Crystal record: Pt6Te3Se (R3)

This crystal was built from Pd3Te2 (R32) by replacing 25% of the Te by Se in an ordered pattern, then replacing Pd by Pt.

We optimised the atoms and lattice with plane-wave r2SCAN in our DFT code, keeping the symmetry. For comparison we relaxed it with the hybrid HSE06 (our DFT code) and PBEsol (our DFT code).

Computing times, on virtual CPUs of a shared AMD EPYC server
Method | k-points | One run
r2SCAN (our DFT code) | 6×6×6 | 2.6 min on 1 CPU
PBEsol (our DFT code) | 6×6×6 | 1.7 min on 1 CPU
r2SCAN (our DFT code, second run) | 6×6×6 | 79 s on 1 CPU
MS1 (VASP) | 6×6×6 | not given
HSE06 (our DFT code) | 6×6×6 | 2.8 min on 8 CPUs
One run is the wall time to compute the 10-atom cell from scratch, at fixed geometry with those k-points, plus any analysis of its bands, orbitals and charges, which differs between methods.

HSE06 tends to make a metal's bands too wide and its moments too large, so a GGA is often nearer to measurement. The density of states is a broadened average over interpolated bands, and can be 20% or more from the value at the Fermi level itself.

The crystal is trigonal (R3). Its primitive cell in extended XYZ format, in Å:
10
Lattice="0 -3.8646 -5.3279 3.3469 -1.9323 5.3279 -3.3469 -1.9323 5.3279" pbc="T T T"
Pt 1.66 -3.903 2.675
Pt -1.72 -5.798 0.019
Pt -0.797 -2.408 2.675
Pt 2.534 -4.387 0.019
Pt -0.863 -5.283 2.675
Pt -0.814 -1.409 0.019
Se 0 -3.865 -3.251
Te 0 -3.865 4.806
Te 0 -3.865 0.52
Te 0 -3.865 8.49

At 0 K, r2SCAN finds no imaginary vibration at the zone centre.

Formation energy (eV/atom): r2SCAN gives −0.216, HSE06 gives −0.339, PBEsol gives −0.185
Volume per atom (Å³): r2SCAN gives 20.67, HSE06 gives 20.45, PBEsol gives 20.22
Bulk modulus (GPa): PBEsol gives 124
Density of states at E_F (states/eV per atom): r2SCAN gives 0.30, HSE06 gives 0.25, PBEsol gives 0.32
Shear modulus (GPa): PBEsol gives 34
Debye temperature from elasticity (K): PBEsol gives 196

It has no band gap in r2SCAN. It has none in HSE06 either. With 8×8×8 k-points in place of 6×6×6, r2SCAN gives a density of states at E_F of 0.33 states/eV per atom. Local-orbital PBEsol in the program SIESTA disagrees on the formation energy, giving −0.025 eV/atom.